Relaxed structures: InGa2Al3N6

Hydrostatic pressure was applied to InGa2Al3N6. The atoms and the lattice relaxed at each pressure.

InGa2Al3N6 (Cm), relaxed in LDA (SIESTA):
{"group": "Cm", "cell": {"a": 11.698, "b": 3.175, "c": 7.574, "beta": 105.14}, "sites": [["Al", "2a", 0.0573, 0.5, 0.1164], ["Al", "2a", 0.2258, 0, 0.4348], ["Al", "2a", 0.2803, 0, 0.0616], ["Ga", "2a", 0.3854, 0.5, 0.7826], ["Ga", "2a", 0.4431, 0.5, 0.3813], ["In", "2a", 0.1104, 0.5, 0.7211], ["N", "2a", 0.099, 0, 0.5398], ["N", "2a", 0.1531, 0, 0.1782], ["N", "2a", 0.2707, 0.5, 0.9265], ["N", "2a", 0.3172, 0.5, 0.5128], ["N", "2a", 0.4294, 0, 0.2309], ["N", "2a", 0.4784, 0, 0.8639]]}

InGa2Al3N6 (Cm), at 4 GPa, relaxed in PBE (VASP):
{"group": "Cm", "cell": {"a": 11.775, "b": 3.2, "c": 7.639, "beta": 105.1}, "sites": [["Al", "2a", 0.0575, 0.5, 0.1162], ["Al", "2a", 0.2258, 0, 0.4346], ["Al", "2a", 0.2803, 0, 0.0619], ["Ga", "2a", 0.3853, 0.5, 0.7833], ["Ga", "2a", 0.4432, 0.5, 0.3809], ["In", "2a", 0.1103, 0.5, 0.7207], ["N", "2a", 0.0992, 0, 0.5397], ["N", "2a", 0.1531, 0, 0.1785], ["N", "2a", 0.2703, 0.5, 0.9272], ["N", "2a", 0.3169, 0.5, 0.5126], ["N", "2a", 0.4295, 0, 0.2301], ["N", "2a", 0.4787, 0, 0.8645]]}

InGa2Al3N6 (Cm), at 8 GPa, relaxed in PBE (VASP):
{"group": "Cm", "cell": {"a": 11.694, "b": 3.178, "c": 7.588, "beta": 105.11}, "sites": [["Al", "2a", 0.0576, 0.5, 0.1164], ["Al", "2a", 0.2261, 0, 0.4344], ["Al", "2a", 0.2802, 0, 0.0618], ["Ga", "2a", 0.3851, 0.5, 0.783], ["Ga", "2a", 0.4432, 0.5, 0.3809], ["In", "2a", 0.1101, 0.5, 0.7208], ["N", "2a", 0.0994, 0, 0.5394], ["N", "2a", 0.1531, 0, 0.1784], ["N", "2a", 0.2702, 0.5, 0.9273], ["N", "2a", 0.3171, 0.5, 0.5128], ["N", "2a", 0.4295, 0, 0.2302], ["N", "2a", 0.4785, 0, 0.8647]]}

InGa2Al3N6 (Cm), at 16 GPa, relaxed in PBE (VASP):
{"group": "Cm", "cell": {"a": 11.55, "b": 3.14, "c": 7.498, "beta": 105.12}, "sites": [["Al", "2a", 0.0577, 0.5, 0.1169], ["Al", "2a", 0.2268, 0, 0.4342], ["Al", "2a", 0.2801, 0, 0.0616], ["Ga", "2a", 0.3846, 0.5, 0.7827], ["Ga", "2a", 0.4432, 0.5, 0.3808], ["In", "2a", 0.1096, 0.5, 0.7208], ["N", "2a", 0.0998, 0, 0.5389], ["N", "2a", 0.1531, 0, 0.1783], ["N", "2a", 0.2699, 0.5, 0.9273], ["N", "2a", 0.3176, 0.5, 0.5132], ["N", "2a", 0.4294, 0, 0.2302], ["N", "2a", 0.4781, 0, 0.8652]]}

InGa2Al3N6 (Cm), at 16 GPa, relaxed in LDA (SIESTA):
{"group": "Cm", "cell": {"a": 11.419, "b": 3.099, "c": 7.398, "beta": 105.21}, "sites": [["Al", "2a", 0.0577, 0.5, 0.1173], ["Al", "2a", 0.2269, 0, 0.4343], ["Al", "2a", 0.2799, 0, 0.0615], ["Ga", "2a", 0.3845, 0.5, 0.7821], ["Ga", "2a", 0.443, 0.5, 0.3811], ["In", "2a", 0.1094, 0.5, 0.7213], ["N", "2a", 0.0999, 0, 0.5387], ["N", "2a", 0.1531, 0, 0.178], ["N", "2a", 0.2702, 0.5, 0.9269], ["N", "2a", 0.318, 0.5, 0.5133], ["N", "2a", 0.4294, 0, 0.2305], ["N", "2a", 0.4779, 0, 0.865]]}
